Relaxed structures: TiTaPtAl3

In TiTaPtAl3, one Pt atom in 6 was replaced by Ni, Ir or Au. All runs used one cell of 36 atoms, in which the atoms and the lattice relaxed.

TiTaPtAl3 (Amm2), relaxed in r2SCAN+rVV10:
{"group": "Amm2", "cell": {"a": 3.875, "b": 3.867, "c": 12.401}, "sites": [["Al", "2b", 0.5, 0, 0.0006], ["Al", "2b", 0.5, 0, 0.3346], ["Al", "2b", 0.5, 0, 0.6633], ["Pt", "2a", 0, 0, 0.5029], ["Ta", "2a", 0, 0, 0.8329], ["Ti", "2a", 0, 0, 0.1657]]}

TiTaPtAl3 (started in Amm2), relaxed in HSE06:
{"group": "C2", "cell": {"a": 3.87, "b": 12.427, "c": 3.886, "beta": 90.01}, "sites": [["Al", "2b", 0, 0.0003, 0.5], ["Al", "2b", 0, 0.3341, 0.5], ["Al", "2b", 0, 0.6637, 0.5], ["Pt", "2a", 0, 0.5037, 0], ["Ta", "2a", 0, 0.8318, 0], ["Ti", "2a", 0, 0.1663, 0]]}

TiTaPtAl3 (started in Amm2), relaxed in HSE03:
{"group": "C2", "cell": {"a": 3.872, "b": 12.431, "c": 3.889, "beta": 90.01}, "sites": [["Al", "2b", 0, 0.0004, 0.5], ["Al", "2b", 0, 0.3341, 0.5], ["Al", "2b", 0, 0.6636, 0.5], ["Pt", "2a", 0, 0.5037, 0], ["Ta", "2a", 0, 0.832, 0], ["Ti", "2a", 0, 0.1663, 0]]}

Ni substituting for Pt in TiTaPtAl3 (Amm2), 1 in 6, relaxed in r2SCAN:
36
Lattice="0 5.8056 -6.178 0 -5.8056 -6.178 -7.7693 -3.8704 0" pbc="T T T"
Pt -3.885 -1.935 -12.316
Al -5.835 -1.932 -10.332
Al -1.934 -1.939 -10.332
Ti 0 0 -10.299
Al -5.824 -3.872 -8.206
Al -1.934 -3.866 -8.222
Ta -3.885 -1.935 -8.24
Ta 0 -1.903 -8.206
Al -5.835 -0.005 -8.222
Al -1.946 0.002 -8.206
Ta 0 1.903 -8.206
Al -5.833 -5.782 -6.169
Al -1.933 -5.807 -6.169
Al -5.84 -1.961 -6.168
Al -1.93 -1.91 -6.168
Ni 0 0 -6.192
Al -5.836 1.937 -6.169
Al -1.936 1.912 -6.169
Pt -7.766 -7.733 -6.143
Pt -3.87 -3.867 -6.142
Pt -3.899 -0.003 -6.142
Pt -0.003 3.863 -6.143
Al -5.83 -3.871 -4.176
Al -1.933 -3.868 -4.154
Ti 0 -1.905 -4.161
Al -5.836 -0.003 -4.154
Al -1.939 0.001 -4.176
Ti 0 1.905 -4.161
Ti -3.881 -5.807 -4.128
Ti -3.885 -1.935 -4.131
Ti -3.889 1.936 -4.128
Ta -3.892 -3.868 -2.064
Ta -3.878 -0.002 -2.064
Ta 0 0 -2.078
Al -5.834 -1.929 -2.045
Al -1.936 -1.942 -2.045

Ni substituting for Pt in TiTaPtAl3 (Amm2), 1 in 6, relaxed in PBEsol:
36
Lattice="0 5.7851 -6.1691 0 -5.7851 -6.1691 -7.7206 -3.8568 0" pbc="T T T"
Pt -3.86 -1.928 -12.305
Al -5.799 -1.925 -10.323
Al -1.922 -1.932 -10.323
Ti 0 0 -10.278
Al -5.786 -3.859 -8.188
Al -1.921 -3.851 -8.205
Ta -3.86 -1.928 -8.231
Ta 0 -1.895 -8.197
Al -5.799 -0.005 -8.205
Al -1.934 0.002 -8.188
Ta 0 1.895 -8.197
Al -5.797 -5.761 -6.156
Al -1.921 -5.787 -6.156
Al -5.804 -1.954 -6.156
Al -1.917 -1.902 -6.156
Ni 0 0 -6.19
Al -5.8 1.93 -6.156
Al -1.924 1.904 -6.156
Pt -7.717 -7.705 -6.14
Pt -3.843 -3.853 -6.14
Pt -3.878 -0.004 -6.14
Pt -0.003 3.849 -6.14
Al -5.793 -3.857 -4.177
Al -1.921 -3.853 -4.154
Al -5.8 -0.003 -4.154
Al -1.927 0.001 -4.177
Ti -3.857 -5.786 -4.117
Ti -3.86 -1.928 -4.12
Ti 0 -1.898 -4.149
Ti -3.864 1.929 -4.117
Ti 0 1.898 -4.149
Ta -3.868 -3.855 -2.064
Ta -3.853 -0.002 -2.064
Ta 0 0 -2.078
Al -5.798 -1.921 -2.036
Al -1.923 -1.936 -2.036

Ni substituting for Pt in TiTaPtAl3 (Amm2), 1 in 6, relaxed in r2SCAN+rVV10:
36
Lattice="0 5.794 -6.164 0 -5.794 -6.164 -7.7512 -3.8626 0" pbc="T T T"
Pt -3.876 -1.931 -12.288
Al -5.822 -1.928 -10.31
Al -1.929 -1.935 -10.31
Ti 0 0 -10.277
Al -5.81 -3.864 -8.187
Al -1.93 -3.858 -8.202
Ta -3.876 -1.931 -8.221
Ta 0 -1.899 -8.187
Al -5.822 -0.005 -8.202
Al -1.941 0.002 -8.187
Ta 0 1.899 -8.187
Al -5.82 -5.77 -6.155
Al -1.929 -5.796 -6.155
Al -5.826 -1.957 -6.154
Al -1.925 -1.905 -6.154
Ni 0 0 -6.176
Al -5.822 1.933 -6.155
Al -1.932 1.907 -6.155
Pt -7.748 -7.718 -6.13
Pt -3.861 -3.859 -6.127
Pt -3.891 -0.003 -6.127
Pt -0.003 3.856 -6.13
Al -5.817 -3.863 -4.168
Ti 0 -1.901 -4.153
Al -1.934 0.001 -4.168
Ti 0 1.901 -4.153
Ti -3.872 -5.795 -4.12
Al -1.929 -3.86 -4.146
Ti -3.876 -1.931 -4.123
Al -5.822 -0.003 -4.146
Ti -3.88 1.932 -4.12
Ta -3.883 -3.861 -2.059
Ta -3.869 -0.002 -2.059
Ta 0 0 -2.072
Al -5.82 -1.925 -2.039
Al -1.931 -1.938 -2.039

Ni substituting for Pt in TiTaPtAl3 (Amm2), 1 in 6, relaxed in HSE06:
36
Lattice="-0.0003 5.7997 -6.1808 0.0003 -5.7997 -6.1808 -7.768 -3.866 0" pbc="T T T"
Pt -3.884 -1.933 -12.313
Al -5.832 -1.932 -10.334
Al -1.936 -1.934 -10.334
Ti 0 0 -10.299
Ta -3.884 -1.933 -8.256
Al -5.826 -3.868 -8.219
Al -1.937 -3.864 -8.229
Ta 0 -1.91 -8.231
Al -5.831 -0.002 -8.229
Al -1.942 0.002 -8.219
Ta 0 1.91 -8.231
Al -5.835 -5.777 -6.174
Al -1.934 -5.801 -6.175
Al -5.841 -1.957 -6.174
Al -1.927 -1.909 -6.174
Ni 0 0 -6.172
Al -5.834 1.935 -6.175
Al -1.933 1.911 -6.174
Pt -7.766 -7.722 -6.136
Pt -3.873 -3.863 -6.136
Pt -3.895 -0.003 -6.136
Pt -0.002 3.856 -6.136
Al -5.829 -3.867 -4.171
Al -1.936 -3.866 -4.155
Al -5.832 0 -4.155
Al -1.939 0.001 -4.171
Ti -3.881 -5.801 -4.125
Ti -3.884 -1.933 -4.128
Ti 0 -1.911 -4.149
Ti -3.887 1.935 -4.125
Ti 0 1.911 -4.149
Ta -3.888 -3.864 -2.078
Ta -3.88 -0.002 -2.078
Ta 0 0 -2.09
Al -5.83 -1.929 -2.049
Al -1.938 -1.937 -2.049

Ir substituting for Pt in TiTaPtAl3 (Amm2), 1 in 6, relaxed in r2SCAN:
36
Lattice="-0.0002 5.7965 -6.1912 0.0002 -5.7965 -6.1912 -7.8022 -3.864 0" pbc="T T T"
Pt -3.901 -1.932 -12.344
Al -5.856 -1.926 -10.349
Al -1.947 -1.938 -10.349
Ti 0 0 -10.324
Ta -3.901 -1.932 -8.255
Al -5.848 -3.867 -8.219
Al -1.945 -3.861 -8.249
Ta -7.801 -1.946 -8.234
Ta -0.001 -1.918 -8.234
Al -5.857 -0.003 -8.249
Al -1.954 0.003 -8.219
Al -5.851 -5.784 -6.184
Al -1.953 -5.799 -6.185
Pt -3.885 -3.868 -6.153
Al -5.857 -1.948 -6.183
Al -1.945 -1.916 -6.183
Pt -3.917 0.004 -6.153
Ir 0 0 -6.175
Al -5.849 1.935 -6.185
Al -1.951 1.92 -6.184
Pt -7.799 -7.759 -6.147
Pt -0.004 3.895 -6.147
Al -5.855 -3.865 -4.193
Al -1.944 -3.86 -4.158
Ti 0 -1.912 -4.165
Al -5.858 -0.004 -4.158
Al -1.948 0.001 -4.193
Ti 0 1.912 -4.165
Ti -3.893 -5.797 -4.136
Ti -3.901 -1.932 -4.143
Ti -3.909 1.933 -4.136
Ta -3.911 -3.862 -2.072
Al -5.856 -1.926 -2.06
Al -1.946 -1.938 -2.06
Ta -3.891 -0.003 -2.072
Ta 0 0 -2.075

Ir substituting for Pt in TiTaPtAl3 (Amm2), 1 in 6, relaxed in PBEsol:
36
Lattice="-0.0002 5.7726 -6.1826 0.0002 -5.7726 -6.1826 -7.7585 -3.8481 0" pbc="T T T"
Pt -3.879 -1.924 -12.333
Ti -3.887 -3.848 -10.307
Al -5.823 -1.918 -10.342
Al -1.935 -1.93 -10.342
Ti -3.871 0 -10.307
Ti 0 0 -10.304
Al -5.815 -3.851 -8.204
Al -1.934 -3.844 -8.232
Ta -7.757 -1.938 -8.228
Ta -3.879 -1.924 -8.248
Ta -0.002 -1.91 -8.228
Al -5.824 -0.004 -8.232
Al -1.943 0.003 -8.204
Al -5.819 -5.761 -6.172
Al -1.942 -5.775 -6.172
Pt -3.864 -3.851 -6.151
Al -5.825 -1.939 -6.171
Al -1.933 -1.909 -6.171
Pt -3.895 0.003 -6.151
Ir 0 0 -6.174
Al -5.816 1.927 -6.172
Al -1.939 1.913 -6.172
Pt -7.756 -7.723 -6.146
Pt -0.003 3.875 -6.146
Al -5.822 -3.849 -4.191
Al -1.933 -3.844 -4.159
Ti 0 -1.905 -4.151
Al -5.826 -0.005 -4.159
Al -1.936 0.001 -4.191
Ti 0 1.905 -4.151
Ti -3.879 -1.924 -4.13
Ta -3.89 -3.846 -2.072
Al -5.824 -1.917 -2.051
Al -1.935 -1.931 -2.051
Ta -3.869 -0.002 -2.072
Ta 0 0 -2.075

Ir substituting for Pt in TiTaPtAl3 (Amm2), 1 in 6, relaxed in r2SCAN+rVV10:
36
Lattice="-0.0002 5.7848 -6.1775 0.0002 -5.7848 -6.1775 -7.7855 -3.8562 0" pbc="T T T"
Pt -3.893 -1.928 -12.318
Al -5.843 -1.923 -10.327
Al -1.942 -1.934 -10.327
Ti 0 0 -10.302
Al -5.836 -3.859 -8.2
Al -1.941 -3.853 -8.231
Ta -7.784 -1.942 -8.215
Ta -3.893 -1.928 -8.236
Ta -0.001 -1.914 -8.215
Al -5.844 -0.003 -8.231
Al -1.95 0.003 -8.2
Al -5.838 -5.773 -6.17
Al -1.949 -5.788 -6.171
Al -5.844 -1.943 -6.169
Al -1.941 -1.913 -6.169
Ir 0 0 -6.16
Al -5.836 1.931 -6.171
Al -1.948 1.917 -6.17
Pt -7.782 -7.743 -6.134
Pt -3.877 -3.86 -6.139
Pt -3.908 0.004 -6.139
Pt -0.003 3.886 -6.134
Al -5.842 -3.858 -4.184
Ti 0 -1.909 -4.157
Al -1.944 0.001 -4.184
Ti 0 1.909 -4.157
Ti -3.885 -5.786 -4.128
Al -1.94 -3.852 -4.149
Ti -3.893 -1.928 -4.135
Al -5.846 -0.004 -4.149
Ti -3.901 1.929 -4.128
Ta -3.903 -3.854 -2.067
Al -5.844 -1.922 -2.055
Al -1.942 -1.934 -2.055
Ta -3.883 -0.002 -2.067
Ta 0 0 -2.07

Ir substituting for Pt in TiTaPtAl3 (Amm2), 1 in 6, relaxed in HSE06:
36
Lattice="-0.0002 5.7857 -6.1961 0.0002 -5.7857 -6.1961 -7.801 -3.8568 0" pbc="T T T"
Pt -3.901 -1.928 -12.343
Al -5.854 -1.921 -10.355
Al -1.947 -1.936 -10.355
Ti 0 0 -10.33
Al -1.946 -3.853 -8.26
Ta -7.8 -1.942 -8.255
Ta -3.901 -1.928 -8.275
Ta -0.001 -1.915 -8.255
Al -5.855 -0.004 -8.26
Al -5.852 -3.859 -8.229
Al -1.949 0.002 -8.229
Al -5.854 -5.768 -6.192
Al -1.957 -5.788 -6.193
Al -5.86 -1.95 -6.191
Al -1.941 -1.907 -6.191
Ir 0 0 -6.171
Al -5.844 1.931 -6.193
Al -1.947 1.911 -6.192
Pt -7.796 -7.748 -6.14
Pt -3.884 -3.86 -6.148
Pt -3.917 0.003 -6.148
Pt -0.005 3.891 -6.14
Al -5.858 -3.858 -4.193
Al -1.944 -3.851 -4.158
Ti 0 -1.905 -4.162
Al -5.857 -0.006 -4.158
Al -1.943 0.001 -4.193
Ti 0 1.905 -4.162
Ti -3.893 -5.784 -4.133
Ti -3.901 -1.928 -4.14
Ti -3.908 1.927 -4.133
Ta -3.91 -3.856 -2.086
Al -5.855 -1.922 -2.065
Al -1.946 -1.935 -2.065
Ta -3.891 -0.001 -2.086
Ta 0 0 -2.083

Au substituting for Pt in TiTaPtAl3 (Amm2), 1 in 6, relaxed in r2SCAN:
36
Lattice="0.0001 5.8335 -6.2209 -0.0001 -5.8335 -6.2209 -7.769 -3.8891 0" pbc="T T T"
Pt -3.885 -1.945 -12.405
Al -5.828 -1.95 -10.412
Al -1.941 -1.939 -10.412
Ti 0 0 -10.381
Al -5.812 -3.889 -8.313
Al -1.945 -3.894 -8.279
Ta -7.768 -1.939 -8.301
Ta -3.885 -1.945 -8.306
Ta -0.001 -1.95 -8.301
Al -5.824 0.005 -8.279
Al -1.957 0 -8.313
Al -5.801 -5.869 -6.213
Al -1.942 -5.833 -6.214
Pt -3.897 -3.892 -6.187
Pt -0.004 -3.883 -6.186
Al -1.978 -1.981 -6.214
Al -5.792 -1.908 -6.214
Pt -7.765 -0.006 -6.186
Pt -3.872 0.003 -6.187
Au 0 0 -6.179
Al -5.827 1.944 -6.214
Al -1.968 1.98 -6.213
Ti -3.888 -5.838 -4.161
Al -5.803 -3.89 -4.162
Al -1.946 -3.895 -4.19
Ti -0.003 -1.952 -4.154
Ti -7.766 -1.937 -4.154
Ti -3.885 -1.945 -4.151
Al -5.823 0.006 -4.19
Al -1.966 0.001 -4.162
Ti -3.881 1.949 -4.161
Ta -3.88 -3.888 -2.076
Al -5.826 -1.949 -2.054
Al -1.943 -1.94 -2.054
Ta -3.889 -0.001 -2.076
Ta 0 0 -2.08

Au substituting for Pt in TiTaPtAl3 (Amm2), 1 in 6, relaxed in PBEsol:
36
Lattice="0.0001 5.812 -6.2112 -0.0001 -5.812 -6.2112 -7.7213 -3.8748 0" pbc="T T T"
Pt -3.861 -1.937 -12.392
Al -5.793 -1.942 -10.402
Al -1.929 -1.933 -10.402
Ti 0 0 -10.361
Al -5.777 -3.875 -8.294
Al -1.933 -3.879 -8.26
Ta -7.72 -1.933 -8.29
Ta -3.861 -1.937 -8.296
Ta -0.001 -1.942 -8.29
Al -5.789 0.004 -8.26
Al -1.944 0 -8.294
Al -5.766 -5.845 -6.2
Al -1.93 -5.811 -6.2
Pt -3.872 -3.878 -6.184
Pt -0.004 -3.868 -6.183
Al -1.965 -1.971 -6.2
Al -5.756 -1.904 -6.2
Pt -7.718 -0.007 -6.183
Pt -3.849 0.003 -6.184
Au 0 0 -6.173
Al -5.791 1.936 -6.2
Al -1.956 1.97 -6.2
Al -5.767 -3.876 -4.162
Al -1.934 -3.88 -4.19
Al -5.787 0.005 -4.19
Al -1.954 0.001 -4.162
Ti -3.864 -5.817 -4.149
Ti -7.719 -1.931 -4.143
Ti -3.861 -1.937 -4.14
Ti -0.003 -1.944 -4.143
Ti -3.858 1.942 -4.149
Ta -3.856 -3.873 -2.075
Ta -3.865 -0.002 -2.075
Ta 0 0 -2.078
Al -5.791 -1.942 -2.046
Al -1.931 -1.933 -2.046

Au substituting for Pt in TiTaPtAl3 (Amm2), 1 in 6, relaxed in r2SCAN+rVV10:
36
Lattice="0 5.8211 -6.2077 0 -5.8211 -6.2077 -7.7502 -3.8808 0" pbc="T T T"
Pt -3.875 -1.94 -12.378
Al -5.814 -1.945 -10.391
Al -1.936 -1.935 -10.391
Ti 0 0 -10.361
Al -5.798 -3.881 -8.294
Al -1.94 -3.885 -8.26
Ta -7.749 -1.935 -8.282
Ta -3.875 -1.94 -8.288
Ta -0.001 -1.945 -8.282
Al -5.81 0.004 -8.26
Al -1.952 0 -8.294
Al -5.788 -5.855 -6.2
Al -1.937 -5.82 -6.2
Pt -3.887 -3.884 -6.174
Pt -0.004 -3.875 -6.174
Al -1.972 -1.976 -6.2
Al -5.778 -1.905 -6.2
Pt -7.746 -0.006 -6.174
Pt -3.863 0.003 -6.174
Au 0 0 -6.166
Al -5.813 1.94 -6.2
Al -1.962 1.975 -6.2
Ti -3.878 -5.825 -4.153
Al -5.789 -3.882 -4.154
Al -1.941 -3.886 -4.182
Al -5.809 0.006 -4.182
Al -1.961 0.001 -4.154
Ti -3.872 1.944 -4.153
Ti -7.747 -1.933 -4.146
Ti -3.875 -1.94 -4.144
Ti -0.003 -1.948 -4.146
Ta -3.871 -3.879 -2.07
Ta -3.88 -0.001 -2.07
Ta 0 0 -2.074
Al -5.812 -1.945 -2.049
Al -1.938 -1.936 -2.049

Au substituting for Pt in TiTaPtAl3 (Amm2), 1 in 6, relaxed in HSE06:
36
Lattice="-0.0002 5.828 -6.2137 0.0002 -5.828 -6.2137 -7.7798 -3.8851 0" pbc="T T T"
Pt -3.89 -1.943 -12.377
Al -5.836 -1.948 -10.396
Al -1.944 -1.937 -10.396
Ti 0 0 -10.364
Al -5.818 -3.886 -8.31
Al -1.948 -3.891 -8.275
Ta -7.778 -1.936 -8.302
Ta -3.89 -1.943 -8.308
Ta -0.002 -1.949 -8.302
Al -5.832 0.006 -8.275
Al -1.962 0.001 -8.31
Al -5.804 -5.869 -6.208
Al -1.944 -5.827 -6.209
Pt -3.904 -3.889 -6.168
Pt -0.004 -3.882 -6.166
Al -1.985 -1.984 -6.208
Al -5.795 -1.901 -6.208
Pt -7.775 -0.003 -6.166
Pt -3.876 0.004 -6.168
Au 0 0 -6.17
Al -5.835 1.942 -6.209
Al -1.975 1.983 -6.208
Ti -3.893 -5.832 -4.152
Al -5.809 -3.886 -4.154
Al -1.949 -3.892 -4.181
Al -5.831 0.007 -4.181
Al -1.971 0.001 -4.154
Ti -3.887 1.947 -4.152
Ti -0.004 -1.951 -4.145
Ti -7.776 -1.934 -4.145
Ti -3.89 -1.943 -4.142
Ta -3.885 -3.883 -2.084
Al -5.834 -1.948 -2.056
Al -1.946 -1.937 -2.056
Ta -3.894 -0.002 -2.084
Ta 0 0 -2.091

Au substituting for Pt in TiTaPtAl3 (Amm2), 1 in 6, relaxed in HSE03:
36
Lattice="-0.0001 5.8296 -6.2182 0.0001 -5.8296 -6.2182 -7.7865 -3.8863 0" pbc="T T T"
Pt -3.893 -1.943 -12.387
Al -5.841 -1.949 -10.404
Al -1.946 -1.937 -10.404
Ti 0 0 -10.372
Al -5.824 -3.887 -8.316
Al -1.949 -3.892 -8.281
Ta -7.785 -1.936 -8.307
Ta -3.893 -1.943 -8.313
Ta -0.002 -1.95 -8.307
Al -5.837 0.006 -8.281
Al -1.963 0.001 -8.316
Al -5.81 -5.87 -6.213
Al -1.946 -5.829 -6.213
Pt -3.907 -3.89 -6.173
Pt -0.004 -3.882 -6.171
Al -1.986 -1.984 -6.213
Al -5.8 -1.902 -6.213
Pt -7.782 -0.004 -6.171
Pt -3.88 0.004 -6.173
Au 0 0 -6.175
Al -5.84 1.943 -6.213
Al -1.977 1.983 -6.213
Ti -3.896 -5.834 -4.155
Al -5.814 -3.887 -4.157
Al -1.95 -3.893 -4.185
Al -5.836 0.007 -4.185
Al -1.972 0.001 -4.157
Ti -3.89 1.948 -4.155
Ti -0.003 -1.952 -4.148
Ti -7.783 -1.935 -4.148
Ti -3.893 -1.943 -4.145
Ta -3.889 -3.884 -2.085
Al -5.839 -1.948 -2.058
Al -1.948 -1.938 -2.058
Ta -3.898 -0.002 -2.085
Ta 0 0 -2.091
